Relaxed structures: Mg6CuSb

One point defect at a time was put into Mg6CuSb: Cu vacancy; Cu-on-Sb antisite. The perfect cell has 32 atoms. Its lattice was held, and the atoms relaxed.

Mg6CuSb (Amm2), relaxed in PBEsol (VASP):
{"group": "Amm2", "cell": {"a": 4.922, "b": 6.108, "c": 11.174}, "sites": [["Cu", "2a", 0, 0, 0.1181], ["Mg", "2a", 0, 0, 0.6709], ["Mg", "2b", 0.5, 0, 0.8364], ["Mg", "4d", 0, 0.2469, 0.9217], ["Mg", "4e", 0.5, 0.2379, 0.0959], ["Sb", "2b", 0.5, 0, 0.3393]]}

Mg6CuSb (Amm2), relaxed in LDA (our DFT code):
{"group": "Amm2", "cell": {"a": 4.839, "b": 6.024, "c": 11.105}, "sites": [["Cu", "2a", 0, 0, 0.1134], ["Mg", "2a", 0, 0, 0.6711], ["Mg", "2b", 0.5, 0, 0.8363], ["Mg", "4d", 0, 0.2469, 0.9219], ["Mg", "4e", 0.5, 0.2366, 0.0972], ["Sb", "2b", 0.5, 0, 0.3409]]}

A neutral Cu vacancy in Mg6CuSb (Amm2), 32-atom cell, relaxed in r2SCAN (our DFT code):
{"group": "Cmm2", "cell": {"a": 9.85, "b": 12.269, "c": 11.262}, "sites": [["Cu", "2b", 0, 0.5, 0.1065], ["Cu", "4e", 0, 0.2514, 0.6137], ["Mg", "2a", 0, 0, 0.674], ["Mg", "2b", 0, 0.5, 0.6712], ["Mg", "4c", 0.25, 0.25, 0.3362], ["Mg", "4d", 0.2489, 0, 0.8397], ["Mg", "4e", 0, 0.1217, 0.9319], ["Mg", "4e", 0, 0.1268, 0.4233], ["Mg", "4e", 0, 0.2601, 0.1702], ["Mg", "4e", 0, 0.3732, 0.9184], ["Mg", "4e", 0, 0.3745, 0.4225], ["Mg", "8f", 0.249, 0.3802, 0.0956], ["Mg", "8f", 0.2495, 0.1309, 0.5963], ["Sb", "4c", 0.25, 0.25, 0.8356], ["Sb", "4d", 0.2492, 0, 0.3407]]}

A neutral Cu vacancy in Mg6CuSb (Amm2), 32-atom cell, relaxed in PBEsol (VASP):
{"group": "Cmm2", "cell": {"a": 9.845, "b": 12.215, "c": 11.174}, "sites": [["Cu", "2b", 0, 0.5, 0.1133], ["Cu", "4e", 0, 0.2514, 0.6214], ["Mg", "2a", 0, 0, 0.674], ["Mg", "2b", 0, 0.5, 0.6722], ["Mg", "4c", 0.25, 0.25, 0.3354], ["Mg", "4d", 0.2486, 0, 0.8387], ["Mg", "4e", 0, 0.1225, 0.9291], ["Mg", "4e", 0, 0.1275, 0.4236], ["Mg", "4e", 0, 0.26, 0.1707], ["Mg", "4e", 0, 0.3739, 0.4232], ["Mg", "4e", 0, 0.3743, 0.9186], ["Mg", "8f", 0.2494, 0.1303, 0.5949], ["Mg", "8f", 0.2496, 0.3801, 0.0945], ["Sb", "4c", 0.25, 0.25, 0.8329], ["Sb", "4d", 0.2498, 0, 0.3396]]}

A neutral Cu-on-Sb antisite in Mg6CuSb (Amm2), 32-atom cell, relaxed in r2SCAN (our DFT code):
{"group": "Cmm2", "cell": {"a": 9.85, "b": 12.269, "c": 11.262}, "sites": [["Cu", "2b", 0, 0.5, 0.3435], ["Cu", "4c", 0.25, 0.25, 0.584], ["Cu", "4d", 0.2429, 0.5, 0.1467], ["Mg", "2a", 0, 0, 0.8341], ["Mg", "2b", 0, 0.5, 0.8306], ["Mg", "4c", 0.25, 0.25, 0.1722], ["Mg", "4d", 0.2497, 0, 0.6641], ["Mg", "4e", 0, 0.1196, 0.0998], ["Mg", "4e", 0, 0.1328, 0.594], ["Mg", "4e", 0, 0.2476, 0.3449], ["Mg", "4e", 0, 0.3739, 0.5832], ["Mg", "4e", 0, 0.384, 0.12], ["Mg", "8f", 0.2371, 0.3821, 0.4007], ["Mg", "8f", 0.2473, 0.379, 0.9341], ["Sb", "2a", 0, 0, 0.3394], ["Sb", "4e", 0, 0.2509, 0.8476]]}

A neutral Cu-on-Sb antisite in Mg6CuSb (Amm2), 32-atom cell, relaxed in PBEsol (VASP):
{"group": "Cmm2", "cell": {"a": 9.845, "b": 12.215, "c": 11.174}, "sites": [["Cu", "2b", 0, 0.5, 0.3472], ["Cu", "4c", 0.25, 0.25, 0.5954], ["Cu", "4d", 0.245, 0.5, 0.145], ["Mg", "2a", 0, 0, 0.834], ["Mg", "2b", 0, 0.5, 0.832], ["Mg", "4c", 0.25, 0.25, 0.171], ["Mg", "4d", 0.2495, 0, 0.6667], ["Mg", "4e", 0, 0.1199, 0.0974], ["Mg", "4e", 0, 0.132, 0.5927], ["Mg", "4e", 0, 0.2493, 0.3422], ["Mg", "4e", 0, 0.3737, 0.5849], ["Mg", "4e", 0, 0.3844, 0.1173], ["Mg", "8f", 0.2379, 0.3809, 0.4042], ["Mg", "8f", 0.2477, 0.3784, 0.9307], ["Sb", "2a", 0, 0, 0.3385], ["Sb", "4e", 0, 0.2515, 0.842]]}

A neutral Cu-on-Sb antisite in Mg6CuSb (Amm2), 32-atom cell, relaxed in LDA (our DFT code):
{"group": "Cmm2", "cell": {"a": 9.677, "b": 12.048, "c": 11.105}, "sites": [["Cu", "2b", 0, 0.5, 0.3498], ["Cu", "4c", 0.25, 0.25, 0.5868], ["Cu", "4d", 0.246, 0.5, 0.1421], ["Mg", "2a", 0, 0, 0.8336], ["Mg", "2b", 0, 0.5, 0.8295], ["Mg", "4c", 0.25, 0.25, 0.1713], ["Mg", "4d", 0.2495, 0, 0.6655], ["Mg", "4e", 0, 0.1198, 0.099], ["Mg", "4e", 0, 0.133, 0.5944], ["Mg", "4e", 0, 0.2479, 0.3445], ["Mg", "4e", 0, 0.3735, 0.5839], ["Mg", "4e", 0, 0.3851, 0.1235], ["Mg", "8f", 0.2365, 0.3818, 0.4014], ["Mg", "8f", 0.2467, 0.3788, 0.9329], ["Sb", "2a", 0, 0, 0.3389], ["Sb", "4e", 0, 0.251, 0.8447]]}
